Orthorhombic Hf7Zr3 from first principles

The starting structure is a calculated one from the Alexandria database (agm005535918).

Our DFT code relaxed the cell in r2SCAN, with our DFT code's soft PAW datasets, plane waves to 500 eV, Gaussian smearing of 0.1 eV. That geometry also served for TM (VASP). A copy was also relaxed with PBEsol (our DFT code) and the machine-learned potential PET-MAD-S 1.6.

Computing times, on virtual CPUs of a shared AMD EPYC server
Method | k-points | One run
r2SCAN (our DFT code) | 7×7×7 | 95 s on 2 CPUs
r2SCAN (VASP) | 7×7×7 | not given
PBEsol (our DFT code) | 7×7×7 | 73 s on 2 CPUs
SCAN (VASP) | 7×7×7 | not given
TM (VASP) | 7×7×7 | not given
HSE06 (our DFT code) | 7×7×7 | 78 s on 16 CPUs
PET-MAD-S 1.6 | n/a | under 1 s on 1 CPU
One run is the wall time to compute the 10-atom cell from scratch, at fixed geometry with those k-points, plus any analysis of its bands, orbitals and charges, which differs between methods.

TM is Tao and Mo's meta-GGA, which comes from an expansion of the density matrix. The density of states is a broadened average over interpolated bands, and can be 20% or more from the value at the Fermi level itself. The k-mesh alone can make changes of about 3% in the density of states, so its trend here is hardly resolved.

data_Hf7Zr3
_symmetry_space_group_name_H-M 'Immm'
_symmetry_Int_Tables_number 71
_cell_length_a 4.879
_cell_length_b 6.226
_cell_length_c 14.8
_cell_angle_alpha 90
_cell_angle_beta 90
_cell_angle_gamma 90
loop_
_atom_site_label
_atom_site_fract_x
_atom_site_fract_y
_atom_site_fract_z
Zr1 0 0.5 0
Zr2 0 0 0.2015
Hf1 0 0 0
Hf2 0 0.5 0.2013
Hf3 0 0.2504 0.396

Property | Method and value
Formation energy (eV/atom) | r2SCAN gives 0.049, PBEsol gives 0.041, PET-MAD-S 1.6 gives 0.043
Bulk modulus (GPa) | PBEsol gives 108, PET-MAD-S 1.6 gives 83
Density of states within 0.4 eV of E_F (states/eV per atom) | r2SCAN gives 1.03, PBEsol gives 1.13, TM gives 1.12
Shear modulus (GPa) | PBEsol gives 47, PET-MAD-S 1.6 gives 51

At 0 K, PBEsol finds no imaginary vibration at the zone centre. In r2SCAN it is unstable against its elements.